Crystal record: Sn4Pb4C5Ge3 (P3m1)

This crystal was built from Sn4Si4C5Ge3 (P3m1; itself made from SiC by substitution) by replacing Si by Pb.

How was it computed?
The geometry is from rev-vdW-DF2 (Quantum ESPRESSO, 60 Ry cutoff) under symmetry constraints.

Computing times, on virtual CPUs of a shared server
Method | k-points | One run
rev-vdW-DF2 (Quantum ESPRESSO) | 11×11×1 | 5.4 min on 16 CPUs
r2SCAN (VASP) | 11×11×1 | not given
One run is the wall time to compute the 16-atom cell from scratch, at fixed geometry with those k-points, plus any analysis of its bands, orbitals and charges, which differs between methods.

An atom moved by 1.4 Å as the cell relaxed, so its bonds may not be those that it was built with. A machine-learned potential finds that this structure, once disturbed, distorts and gains at least 85 meV per atom. The density of states is a broadened average over interpolated bands, and can be 20% or more from the value at the Fermi level itself. The formation energy's elemental references include diamond-cubic C.

Where are the atoms?
The crystal is trigonal (P3m1). Its primitive cell in extended XYZ format, in Å:
16
Lattice="3.6026 0 0 -1.8013 3.1199 0 0 0 31.0686" pbc="T T T"
C 1.801 1.04 1.287
C 0 2.08 23.185
C 1.801 1.04 20.259
C 0 2.08 29.221
C 1.801 1.04 26.088
Pb 0 2.08 2.181
Pb 1.801 1.04 17.888
Pb 0 2.08 26.937
Pb 1.801 1.04 30.074
Ge 0 2.08 5.029
Ge 0 2.08 15.12
Ge 1.801 1.04 10.306
Sn 1.801 1.04 7.128
Sn 0 2.08 12.3
Sn 0 2.08 20.955
Sn 1.801 1.04 23.892

What does the calculation predict?
Property | rev-vdW-DF2
Formation energy (eV/atom) | 0.906
Volume per atom (Å³) | 21.83
Density of states within 0.4 eV of E_F (states/eV per atom) | 0.31

It has no band gap in rev-vdW-DF2, and the states at the Fermi level are mainly Ge p, Sn p and C p.

What is known of its stability?
In rev-vdW-DF2 it is unstable against its elements.